Relaxed structures: WMo3Se3Te5

In WMo3Se3Te5, every Mo atom was replaced by Ti, Sn or Re. Each began in the structure of WMo3Se3Te5, and the atoms and the lattice relaxed within its symmetry.

WMo3Se3Te5 (P3m1), relaxed in rev-vdW-DF2 (VASP):
{"group": "P3m1", "cell": {"a": 3.446, "c": 27.383}, "sites": [["Mo", "1b", "1/3", "2/3", 0.1207], ["Mo", "1c", "2/3", "1/3", 0.3668], ["Mo", "1c", "2/3", "1/3", 0.8884], ["Se", "1b", "1/3", "2/3", 0.9473], ["Se", "1c", "2/3", "1/3", 0.0611], ["Se", "1c", "2/3", "1/3", 0.1802], ["Te", "1b", "1/3", "2/3", 0.2993], ["Te", "1b", "1/3", "2/3", 0.4343], ["Te", "1b", "1/3", "2/3", 0.8204], ["Te", "1c", "2/3", "1/3", 0.5593], ["Te", "1c", "2/3", "1/3", 0.6951], ["W", "1b", "1/3", "2/3", 0.6272]]}

WTi3Se3Te5 (P3m1), held on the lattice of WMo3Se3Te5, relaxed in rev-vdW-DF2 (VASP):
{"group": "P3m1", "cell": {"a": 3.446, "c": 27.383}, "sites": [["Se", "1b", "1/3", "2/3", 0.9481], ["Se", "1c", "2/3", "1/3", 0.0606], ["Se", "1c", "2/3", "1/3", 0.1791], ["Te", "1b", "1/3", "2/3", 0.2969], ["Te", "1b", "1/3", "2/3", 0.436], ["Te", "1b", "1/3", "2/3", 0.8203], ["Te", "1c", "2/3", "1/3", 0.559], ["Te", "1c", "2/3", "1/3", 0.6949], ["Ti", "1b", "1/3", "2/3", 0.1196], ["Ti", "1c", "2/3", "1/3", 0.3665], ["Ti", "1c", "2/3", "1/3", 0.8921], ["W", "1b", "1/3", "2/3", 0.6269]]}
